Relaxed structures: GaSbTe3

The amount of Pb in GaSbTe3 was varied, by putting it in place of one Ga atom in cells of 35 and 20 atoms. In each cell the atoms and the lattice relaxed.

GaSbTe3 (R3m), relaxed in PBE+D3(BJ) (GPAW):
{"group": "R3m", "cell": {"a": 4.115, "c": 29.018}, "sites": [["Ga", "3a", 0, 0, 0.4011], ["Sb", "3a", 0, 0, 0.6028], ["Te", "3a", 0, 0, 0.0053], ["Te", "3a", 0, 0, 0.2077], ["Te", "3a", 0, 0, 0.7832]]}

Pb substituting for Ga in GaSbTe3 (R3m), 14.3% Pb, relaxed in PBE+D3(BJ) (GPAW):
{"group": "R3", "cell": {"a": 10.992, "c": 29.023}, "sites": [["Ga", "9b", 0.0401, 0.2362, 0.6387], ["Ga", "9b", 0.1428, 0.7124, 0.9729], ["Pb", "3a", 0, 0, 0.9737], ["Sb", "3a", 0, 0, 0.1732], ["Sb", "9b", 0.0468, 0.2362, 0.8411], ["Sb", "9b", 0.1491, 0.7212, 0.1735], ["Te", "3a", 0, 0, 0.3541], ["Te", "3a", 0, 0, 0.5755], ["Te", "3a", 0, 0, 0.7798], ["Te", "9b", 0.0432, 0.2351, 0.2438], ["Te", "9b", 0.0532, 0.2617, 0.0257], ["Te", "9b", 0.0579, 0.241, 0.4457], ["Te", "9b", 0.1319, 0.7157, 0.5742], ["Te", "9b", 0.1399, 0.7062, 0.353], ["Te", "9b", 0.1443, 0.7152, 0.7794]]}

Pb substituting for Ga in GaSbTe3 (R3m), 25% Pb, relaxed in PBE+D3(BJ) (GPAW):
{"group": "R3m", "cell": {"a": 8.344, "c": 29.164}, "sites": [["Ga", "9b", 0.0063, 0.5031, 0.0975], ["Pb", "3a", 0, 0, 0.1013], ["Sb", "3a", 0, 0, 0.9036], ["Sb", "9b", 0.1671, 0.3343, 0.2294], ["Te", "3a", 0, 0, 0.2884], ["Te", "3a", 0, 0, 0.4932], ["Te", "3a", 0, 0, 0.7196], ["Te", "9b", 0.0096, 0.5048, 0.2933], ["Te", "9b", 0.0194, 0.5097, 0.4986], ["Te", "9b", 0.1762, 0.3525, 0.0459]]}
